Relaxed structures: Pb5STe4

Films of Pb5STe4 with (010) faces were cut to different thicknesses. Each has the bulk's composition, and bare surfaces. Indices refer to the conventional cell of the ordered crystal (C2/m). On the cubic axes of the simpler crystal in which S and Te aren't told apart, (010) is of the type {110}. The in-plane lattice was held at the bulk's, and all atoms relaxed.

Pb5STe4 (C2/m), relaxed in r2SCAN+rVV10:
{"group": "C2/m", "cell": {"a": 14.945, "b": 4.515, "c": 11.031, "beta": 119.43}, "sites": [["Pb", "2a", 0, 0, 0], ["Pb", "4i", 0.089, 0.5, 0.407], ["Pb", "4i", 0.1925, 0, 0.7819], ["S", "2c", 0, 0, 0.5], ["Te", "4i", 0.1069, 0.5, 0.906], ["Te", "4i", 0.1944, 0, 0.3072]]}

The (010) surface of Pb5STe4 (C2/m), 4.5 Å film, relaxed in HSE06:
20
Lattice="13.5867 -0.0007 0 -3.0187 10.6682 0 0 0 15.2402" pbc="T T F"
Te 0.88 2.144 6.34
Te 9.688 8.524 6.34
Te 8.247 4.132 6.518
Te 2.321 6.536 6.518
Pb 11.346 3.221 6.554
Pb -0.778 7.447 6.554
Pb 3.956 0.997 6.87
Pb 5.284 5.334 6.946
Pb 6.612 9.67 6.87
S 6.793 0 7.173
S -1.509 5.334 8.067
Pb 0 0 8.294
Pb 1.328 4.336 8.37
Pb 9.24 6.331 8.37
Te 10.624 1.201 8.722
Pb 7.525 2.112 8.686
Pb 3.043 8.555 8.686
Te -0.056 9.466 8.722
Te 4.404 3.19 8.9
Te 6.164 7.477 8.9

The (010) surface of Pb5STe4 (C2/m), 4.5 Å film, relaxed in PBEsol:
20
Lattice="13.4306 0 0 -2.9835 10.5383 0 0 0 15.2402" pbc="T T F"
Te 0.882 2.128 6.285
Te 9.565 8.411 6.285
Te 8.146 4.082 6.453
Te 2.301 6.456 6.453
Pb 11.224 3.182 6.618
Pb -0.777 7.356 6.618
Pb 3.893 0.983 6.904
Pb 6.554 9.556 6.904
Pb 5.224 5.269 7.003
S 6.715 0 7.079
Pb 0 0 8.237
S -1.492 5.269 8.161
Pb 1.331 4.287 8.336
Pb 9.116 6.252 8.336
Pb 7.43 2.087 8.622
Pb 3.017 8.451 8.622
Te 10.508 1.187 8.787
Te -0.061 9.351 8.787
Te 4.342 3.142 8.955
Te 6.105 7.397 8.955

The (010) surface of Pb5STe4 (C2/m), 4.5 Å film, relaxed in r2SCAN:
20
Lattice="13.6202 -0.0017 0 -3.027 10.6901 0 0 0 15.2402" pbc="T T F"
Te 0.884 2.152 6.338
Te 9.709 8.536 6.338
Pb 11.374 3.223 6.531
Te 8.264 4.132 6.526
Te 2.33 6.556 6.526
Pb -0.781 7.465 6.531
Pb 3.974 0.995 6.864
Pb 5.297 5.344 6.945
Pb 6.62 9.694 6.864
S 6.81 -0.001 7.193
S -1.513 5.345 8.047
Pb 0 0 8.295
Pb 1.323 4.349 8.376
Pb 9.27 6.339 8.376
Te 10.653 1.21 8.714
Pb 7.543 2.12 8.709
Pb 3.051 8.569 8.709
Te -0.06 9.478 8.714
Te 4.412 3.192 8.902
Te 6.181 7.496 8.902

The (010) surface of Pb5STe4 (C2/m), 4.5 Å film, relaxed in r2SCAN+rVV10:
20
Lattice="13.5299 -0.0007 0 -3.0061 10.6143 0 0 0 15.2402" pbc="T T F"
Te 0.886 2.141 6.329
Te 9.637 8.473 6.329
Pb 11.301 3.191 6.512
Te 8.204 4.093 6.525
Te 2.319 6.521 6.525
Pb -0.777 7.423 6.512
Pb 3.952 0.983 6.864
Pb 6.572 9.631 6.864
Pb 5.262 5.307 6.952
S 6.765 0 7.21
S -1.503 5.307 8.03
Pb 0 0 8.288
Pb 1.31 4.324 8.376
Pb 9.214 6.29 8.376
Te 10.587 1.213 8.715
Pb 7.491 2.115 8.728
Pb 3.033 8.498 8.728
Te -0.064 9.4 8.715
Te 4.375 3.166 8.911
Te 6.148 7.448 8.911

The (010) surface of Pb5STe4 (C2/m), 6.7 Å film, relaxed in HSE06:
30
Lattice="13.5867 -0.0007 0 -3.0187 10.6682 0 0 0 17.4803" pbc="T T F"
Te 8.214 4.287 6.409
Te 2.354 6.381 6.409
Te 0.678 2.167 6.461
Te 9.89 8.501 6.461
Pb 4.311 0.811 6.575
Pb 6.257 9.857 6.575
Pb 11.602 3.312 6.707
Pb 5.284 5.334 6.678
Pb -1.034 7.356 6.707
S 6.793 0 6.833
Pb 0 0 8.74
Te 10.529 1.063 8.74
Pb 7.592 2.404 8.74
Te 4.409 3.074 8.74
Pb 1.433 4.342 8.74
S -1.509 5.334 8.74
Pb 9.135 6.325 8.74
Te 6.158 7.593 8.74
Pb 2.976 8.264 8.74
Te 0.039 9.605 8.74
S 6.793 0 10.647
Pb 11.602 3.312 10.773
Pb 5.284 5.334 10.803
Pb -1.034 7.356 10.773
Pb 4.311 0.811 10.905
Pb 6.257 9.857 10.905
Te 0.678 2.167 11.02
Te 9.89 8.501 11.02
Te 8.214 4.287 11.071
Te 2.354 6.381 11.071

The (010) surface of Pb5STe4 (C2/m), 6.7 Å film, relaxed in PBEsol:
30
Lattice="13.4306 0 0 -2.9835 10.5383 0 0 0 17.4803" pbc="T T F"
Te 0.761 2.101 6.498
Te 8.178 4.206 6.456
Te 2.269 6.332 6.456
Te 9.686 8.437 6.498
Pb 4.15 0.86 6.593
Pb 5.224 5.269 6.623
Pb 6.297 9.678 6.593
Pb 11.428 3.314 6.702
Pb -0.981 7.225 6.702
S 6.715 0 6.861
Pb 0 0 8.74
Te 10.438 1.095 8.74
Pb 7.47 2.236 8.74
Te 4.372 3.104 8.74
Pb 1.403 4.269 8.74
S -1.492 5.269 8.74
Pb 9.044 6.27 8.74
Te 6.075 7.434 8.74
Pb 2.977 8.302 8.74
Te 0.009 9.443 8.74
S 6.715 0 10.619
Pb 11.428 3.314 10.778
Pb -0.981 7.225 10.778
Pb 4.15 0.86 10.888
Pb 5.224 5.269 10.858
Pb 6.297 9.678 10.888
Te 0.761 2.101 10.983
Te 8.178 4.206 11.024
Te 2.269 6.332 11.024
Te 9.686 8.437 10.983

The (010) surface of Pb5STe4 (C2/m), 6.7 Å film, relaxed in r2SCAN:
30
Lattice="13.6202 -0.0017 0 -3.027 10.6901 0 0 0 17.4803" pbc="T T F"
Te 8.233 4.288 6.398
Te 2.36 6.4 6.398
Te 0.682 2.173 6.458
Te 9.911 8.516 6.458
Pb 4.315 0.81 6.566
Pb 6.278 9.878 6.566
Pb 11.625 3.328 6.702
Pb 5.297 5.344 6.678
Pb -1.032 7.361 6.702
S 6.81 -0.001 6.842
Pb 0 0 8.74
Te 10.556 1.073 8.74
Pb 7.607 2.397 8.74
Te 4.421 3.074 8.74
Pb 1.438 4.352 8.74
S -1.513 5.345 8.74
Pb 9.156 6.337 8.74
Te 6.173 7.615 8.74
Pb 2.986 8.292 8.74
Te 0.037 9.615 8.74
S 6.81 -0.001 10.638
Pb 11.625 3.328 10.778
Pb 5.297 5.344 10.802
Pb -1.032 7.361 10.778
Pb 4.315 0.81 10.914
Pb 6.278 9.878 10.914
Te 0.682 2.173 11.022
Te 9.911 8.516 11.022
Te 8.233 4.288 11.083
Te 2.36 6.4 11.083

The (010) surface of Pb5STe4 (C2/m), 6.7 Å film, relaxed in r2SCAN+rVV10:
30
Lattice="13.5299 -0.0007 0 -3.0061 10.6143 0 0 0 17.4803" pbc="T T F"
Te 8.192 4.241 6.403
Te 2.332 6.373 6.403
Te 0.711 2.147 6.47
Te 9.813 8.467 6.47
Pb 4.252 0.818 6.571
Pb 6.272 9.796 6.571
Pb 11.547 3.314 6.699
Pb 5.262 5.307 6.668
Pb -1.024 7.3 6.699
S 6.765 0 6.854
Pb 0 0 8.74
Te 10.496 1.08 8.74
Pb 7.545 2.342 8.74
Te 4.391 3.066 8.74
Pb 1.429 4.329 8.74
S -1.503 5.307 8.74
Pb 9.095 6.284 8.74
Te 6.133 7.548 8.74
Pb 2.978 8.272 8.74
Te 0.027 9.533 8.74
S 6.765 0 10.626
Pb 11.547 3.314 10.781
Pb 5.262 5.307 10.813
Pb -1.024 7.3 10.781
Pb 4.252 0.818 10.909
Pb 6.272 9.796 10.909
Te 0.711 2.147 11.01
Te 9.813 8.467 11.01
Te 8.192 4.241 11.078
Te 2.332 6.373 11.078

The (010) surface of Pb5STe4 (C2/m), 9.0 Å film, relaxed in HSE06:
40
Lattice="13.5867 -0.0007 0 -3.0187 10.6682 0 0 0 19.7205" pbc="T T F"
Te 0.87 2.158 6.225
Te 9.698 8.51 6.225
Te 8.263 4.121 6.34
Te 2.305 6.546 6.34
Pb 3.961 1.017 6.628
Pb 11.384 3.304 6.605
Pb -0.816 7.363 6.605
Pb 6.607 9.651 6.628
Pb 5.284 5.334 6.683
S 6.793 0 6.811
Pb 0 0 8.209
Pb 1.399 4.34 8.3
S -1.509 5.334 8.289
Pb 9.168 6.328 8.3
Pb 7.508 2.056 8.46
Pb 3.06 8.612 8.46
Te 10.584 1.101 8.592
Te -0.017 9.567 8.592
Te 4.439 3.212 8.682
Te 6.129 7.456 8.682
Te 0.845 2.122 11.039
Te 9.723 8.545 11.039
Te 8.286 4.232 11.128
Te 2.282 6.435 11.128
Pb 11.363 3.277 11.261
Pb -0.795 7.39 11.261
S 6.793 0 11.431
Pb 3.885 0.994 11.42
Pb 6.683 9.674 11.42
Pb 5.284 5.334 11.512
S -1.509 5.334 12.91
Pb 0 0 13.037
Pb 7.486 2.029 13.116
Pb 1.323 4.317 13.093
Pb 9.245 6.35 13.093
Pb 3.081 8.639 13.116
Te 10.608 1.212 13.381
Te -0.04 9.456 13.381
Te 4.414 3.176 13.495
Te 6.154 7.492 13.495

The (010) surface of Pb5STe4 (C2/m), 9.0 Å film, relaxed in PBEsol:
40
Lattice="13.4306 0 0 -2.9835 10.5383 0 0 0 19.7205" pbc="T T F"
Te 0.859 2.144 6.249
Te 9.588 8.394 6.249
Te 8.171 4.047 6.381
Te 2.276 6.491 6.381
Pb 3.898 1.023 6.718
Pb 6.549 9.516 6.718
S 6.715 0 6.789
Pb 11.262 3.283 6.784
Pb 5.224 5.269 6.783
Pb -0.815 7.255 6.784
Pb 0 0 8.237
Pb 1.389 4.302 8.351
Pb 9.058 6.237 8.351
Pb 7.399 1.992 8.509
S -1.492 5.269 8.549
Pb 3.048 8.546 8.509
Te 10.46 1.064 8.722
Te -0.013 9.474 8.722
Te 4.382 3.182 8.803
Te 6.065 7.356 8.803
Te 0.841 2.087 10.918
Te 9.606 8.451 10.918
Te 8.194 4.205 10.999
Te 2.253 6.333 10.999
S 6.715 0 11.172
Pb 11.255 3.277 11.212
Pb -0.808 7.262 11.212
Pb 3.834 0.967 11.37
Pb 6.613 9.571 11.37
Pb 5.224 5.269 11.484
Pb 0 0 12.937
Pb 7.392 1.986 12.936
S -1.492 5.269 12.931
Pb 3.055 8.552 12.936
Pb 1.325 4.247 13.002
Pb 9.122 6.292 13.002
Te 10.483 1.222 13.34
Te -0.036 9.316 13.34
Te 4.364 3.125 13.471
Te 6.083 7.413 13.471

The (010) surface of Pb5STe4 (C2/m), 9.0 Å film, relaxed in r2SCAN:
40
Lattice="13.6202 -0.0017 0 -3.027 10.6901 0 0 0 19.7205" pbc="T T F"
Te 0.869 2.169 6.219
Te 9.724 8.519 6.219
Te 8.282 4.116 6.351
Te 2.311 6.572 6.351
Pb 3.973 1.021 6.617
Pb 11.414 3.326 6.625
Pb -0.82 7.363 6.625
Pb 6.62 9.667 6.617
Pb 5.297 5.344 6.677
S 6.81 -0.001 6.813
Pb 0 0 8.202
Pb 1.405 4.35 8.308
S -1.513 5.345 8.348
Pb 9.188 6.338 8.308
Pb 7.521 2.044 8.484
Pb 3.072 8.644 8.484
Te 10.611 1.097 8.59
Te -0.018 9.592 8.59
Te 4.452 3.217 8.682
Te 6.141 7.472 8.682
Te 0.844 2.127 11.038
Te 9.749 8.561 11.038
Te 8.306 4.246 11.13
Te 2.287 6.442 11.13
Pb 11.396 3.298 11.237
Pb -0.802 7.39 11.237
S 6.81 -0.001 11.372
Pb 3.891 0.994 11.413
Pb 6.702 9.694 11.413
Pb 5.297 5.344 11.519
S -1.513 5.345 12.908
Pb 0 0 13.044
Pb 7.503 2.017 13.096
Pb 1.323 4.323 13.104
Pb 9.27 6.365 13.104
Pb 3.09 8.672 13.096
Te 10.634 1.226 13.37
Te -0.041 9.462 13.37
Te 4.427 3.175 13.502
Te 6.166 7.514 13.502

The (010) surface of Pb5STe4 (C2/m), 9.0 Å film, relaxed in r2SCAN+rVV10:
40
Lattice="13.5299 -0.0007 0 -3.0061 10.6143 0 0 0 19.7205" pbc="T T F"
Te 0.866 2.161 6.244
Te 9.658 8.453 6.244
Te 8.225 4.071 6.384
Te 2.298 6.542 6.384
Pb 3.948 1.024 6.646
Pb 6.576 9.59 6.646
Pb 11.343 3.309 6.682
Pb 5.262 5.307 6.713
Pb -0.819 7.305 6.682
S 6.765 0 6.827
Pb 0 0 8.23
Pb 1.399 4.329 8.344
Pb 9.125 6.285 8.344
S -1.503 5.307 8.44
Pb 7.463 2.016 8.527
Pb 3.061 8.598 8.527
Te 10.538 1.079 8.632
Te -0.014 9.535 8.632
Te 4.421 3.199 8.73
Te 6.102 7.415 8.73
Te 0.84 2.108 10.991
Te 9.683 8.506 10.991
Te 8.254 4.227 11.089
Te 2.27 6.386 11.089
Pb 11.329 3.29 11.194
Pb -0.805 7.324 11.194
S 6.765 0 11.281
Pb 3.863 0.978 11.377
Pb 6.661 9.635 11.377
Pb 5.262 5.307 11.49
S -1.503 5.307 12.894
Pb 0 0 13.008
Pb 7.449 1.997 13.038
Pb 3.075 8.616 13.038
Pb 1.314 4.283 13.075
Pb 9.209 6.33 13.075
Te 10.566 1.235 13.336
Te -0.043 9.379 13.336
Te 4.396 3.146 13.477
Te 6.127 7.467 13.477
